Monoclinic Na8TiSn3O12 from first principles

Na8TiSn3O12 was derived from Na2TiO3 (C2/c) by replacing 75% of the Ti by Sn in an ordered pattern.

How was it computed?
PBEsol: plane-wave DFT, gave the structure
HSE06: hybrid DFT, at the PBEsol geometry
MACE-MPA-0: machine-learned potential, relaxed for itself

Computing times, on virtual CPUs of a shared Intel Xeon (Granite Rapids) server
Method | k-points | One run
PBEsol | 5×5×2 | 4.8 min on 1 CPU
r2SCAN+D3(BJ) | 5×5×2 | 5.4 min on 2 CPUs
HSE06 | 3×3×1 | 3.1 min on 2 CPUs
MACE-MPA-0 | n/a | 1 s on 1 CPU
One run is the wall time to compute the 24-atom cell from scratch, at fixed geometry with those k-points, plus any analysis of its bands, orbitals and charges, which differs between methods.

Where are the atoms?
Monoclinic, C2 (No. 5), with a = 5.493 Å, b = 9.524 Å, c = 11.040 Å, β = 99.7°
O 4c (0.356, 0.605, 0.1038), 4c (0.095, 0.585, 0.3923), 4c (0.335, 0.229, 0.1019), 4c (0.354, 0.402, 0.6085), 4c (0.148, 0.270, 0.3936), 4c (0.089, 0.407, 0.8977)
Na 4c (0.234, 0.081, 0.2486), 4c (0.247, 0.251, 0.7517), 2a (0, 0.914, 0), 4c (0.261, 0.420, 0.2476), 2b (0, 0.086, 1/2)
Sn 2b (0, 0.752, 1/2), 2a (0, 0.581, 0), 2b (0, 0.419, 1/2)
Ti 2a (0, 0.249, 0)

Na has 6 O at 2.26 to 2.61 Å; Ti has 6 O at 1.99 to 2.03 Å; Sn has 6 O at 2.09 to 2.11 Å.

What does the calculation predict?
Method | Band gap (eV) | Formation energy (eV/atom) | Volume per atom (Å³) | Bulk modulus (GPa)
PBEsol | 2.84 | −1.941 | 11.86 | n/a
HSE06 | 4.49 | n/a | n/a | n/a
MACE-MPA-0 | n/a | −2.022 | 12.34 | 81

In PBEsol the gap is indirect; the valence edge is mainly O p.

What is known of its stability?
At 0 K, PBEsol finds no imaginary vibration at the zone centre. Its PBEsol energy of mixing from Na2TiO3 and Na2SnO3 in the C2/c structure is +13 meV/atom.